Relaxed structures: WSi2

Biaxial strain was applied to WSi2 in the (001) plane. Positive strain is tensile. The atoms and the rest of the lattice relaxed, so that the only stress is the imposed one.

WSi2 (I4/mmm), -0.5% biaxial strain in the (001) plane, relaxed in PBEsol (VASP):
{"group": "I4/mmm", "cell": {"a": 3.188, "c": 7.835}, "sites": [["Si", "4e", 0, 0, 0.3342], ["W", "2a", 0, 0, 0]]}

WSi2 (I4/mmm), -1% biaxial strain in the (001) plane, relaxed in PBEsol (VASP):
{"group": "I4/mmm", "cell": {"a": 3.172, "c": 7.851}, "sites": [["Si", "4e", 0, 0, 0.3341], ["W", "2a", 0, 0, 0]]}

WSi2 (I4/mmm), -1.5% biaxial strain in the (001) plane, relaxed in PBEsol (VASP):
{"group": "I4/mmm", "cell": {"a": 3.156, "c": 7.867}, "sites": [["Si", "4e", 0, 0, 0.334], ["W", "2a", 0, 0, 0]]}

WSi2 (I4/mmm), -1.5% biaxial strain in the (001) plane, other dimensions held, relaxed in PBEsol (VASP):
{"group": "I4/mmm", "cell": {"a": 3.156, "c": 7.82}, "sites": [["Si", "4e", 0, 0, 0.3339], ["W", "2a", 0, 0, 0]]}
